Relaxed structures: La3Al2GaO9

One point defect at a time was put into La3Al2GaO9: Al vacancy; La vacancy (site 1 of 2). The perfect cell has 45 atoms. Its lattice was held, and the atoms relaxed.

A neutral Al vacancy in La3Al2GaO9 (P-3m1), 45-atom cell, spin-polarized, relaxed in PBE (Quantum ESPRESSO):
44
Lattice="-8.1583 0.0016 2.7187 -2.721 7.6912 2.7187 -5.4397 3.8464 -5.4374" pbc="T T T"
O -6.759 4.014 -3.958
Al -8.219 3.891 -2.729
La -5.479 5.781 -2.75
La -11.017 5.87 -2.728
Ga -8.195 11.479 -2.72
O -2.72 1.904 -2.596
Al -8.162 7.655 -2.629
O -8.171 9.562 -2.641
O -8.16 5.766 -2.514
O -9.622 3.698 -1.48
O -4.091 3.791 -1.456
O -12.22 3.882 -1.366
O -9.53 7.682 -1.401
O -6.719 7.788 -1.42
O -6.96 3.727 -1.298
O -12.295 7.43 -1.188
O -5.436 5.819 -0.235
O -10.911 9.68 -0.212
Al -10.902 3.78 -0.088
Ga -5.419 3.866 -0.074
La -13.572 9.545 -0.05
O -5.456 1.91 0.023
La -2.635 1.935 -0.026
La -8.176 1.968 -0.012
La -8.117 5.724 0.047
Ga -10.85 7.724 0.046
Al -5.435 7.689 -0.01
La -8.158 9.615 -0.009
O -10.8 5.695 0.063
O -3.968 0.155 1.247
O -9.543 4.033 1.18
O -1.587 3.741 1.317
O -3.953 3.841 1.329
O -6.852 7.6 1.269
O -9.443 7.762 1.35
O -4.226 7.531 1.426
O -6.553 4.02 1.473
O -12.159 7.852 1.498
O -8.091 1.837 2.401
La -10.746 5.677 2.709
La -5.478 5.784 2.732
Al -8.084 7.765 2.689
O -8.216 5.908 2.915
O -9.461 7.584 4.019

A neutral La vacancy (site 1 of 2) in La3Al2GaO9 (P-3m1), 45-atom cell, spin-polarized, relaxed in PBE (Quantum ESPRESSO):
{"group": "R3", "cell": {"a": 9.418, "c": 19.987}, "sites": [["Al", "3a", 0, 0, 0.1144], ["Al", "3a", 0, 0, 0.4449], ["Al", "3a", 0, 0, 0.7789], ["Al", "9b", 0.0004, 0.6687, 0.221], ["Ga", "9b", 0.0073, 0.3401, 0.9991], ["La", "3a", 0, 0, 0.611], ["La", "3a", 0, 0, 0.9457], ["La", "9b", 0.001, 0.6728, 0.3864], ["La", "9b", 0.0083, 0.3407, 0.8354], ["O", "9b", 0.0014, 0.8267, 0.1622], ["O", "9b", 0.0021, 0.8357, 0.5011], ["O", "9b", 0.005, 0.1659, 0.7235], ["O", "9b", 0.0146, 0.5127, 0.6094], ["O", "9b", 0.163, 0.495, 0.0631], ["O", "9b", 0.1635, 0.0022, 0.0563], ["O", "9b", 0.166, 0.8322, 0.609], ["O", "9b", 0.1689, 0.1644, 0.8326], ["O", "9b", 0.1693, 0.8218, 0.2765]]}
